CoCu2Ga (P4mm)

CoCu2Ga was built from CoCu2Al (P4mm; itself made from Cu by substitution) by replacing Al by Ga.

We optimised the atoms and lattice with plane-wave PBEsol in VASP, keeping the symmetry. For comparison we relaxed it with the machine-learned potential PET-OMat-S.

Computing times, on virtual CPUs of a shared server
Method | k-points | One run
PBEsol (VASP) | 13×13×7 | 2.9 min on 1 CPU
PET-OMat-S | n/a | under 1 s on 1 CPU
One run is the wall time to compute the 4-atom cell from scratch, at fixed geometry with those k-points, plus any analysis of its bands, orbitals and charges, which differs between methods.

A machine-learned potential finds that this structure, once disturbed, distorts and gains at least 7 meV per atom. The density of states is a broadened average over interpolated bands, and can be 20% or more from the value at the Fermi level itself. The Fermi velocity is from interpolated bands, which at times puts it 10 to 20% too low. Bulk CoCu2Ga was computed with parallel spins. At its relaxed geometry under PBEsol, the lower of two antiparallel starts ends within 15 meV per magnetic atom, so the true order is left open.

The crystal is tetragonal (P4mm). Its primitive cell in JSON:
{"lattice_angstrom": [[2.9243, 0.0, 0.0], [0.0, 2.9243, 0.0], [0.0, 0.0, 5.4227]], "species": ["Ga", "Co", "Cu", "Cu"], "fractional": [[0.5, 0.5, 0.2352], [0.0, 0.0, 0.006], [0.5, 0.5, 0.7506], [0.0, 0.0, 0.5083]]}

Property | PBEsol | PET-OMat-S
Formation energy (eV/atom) | −0.044 | −0.019
Spin moment per atom (μB) | 0.06 | n/a
Volume per atom (Å³) | 11.59 | 12.09
Density of states at E_F (states/eV per atom) | 0.53 | n/a
Mean Fermi velocity (10⁵ m/s) | 3.8 | n/a

It has no band gap in PBEsol, and the states at the Fermi level are mainly Co d.

At 0 K, PET-OMat-S finds almost no stiffness against one strain.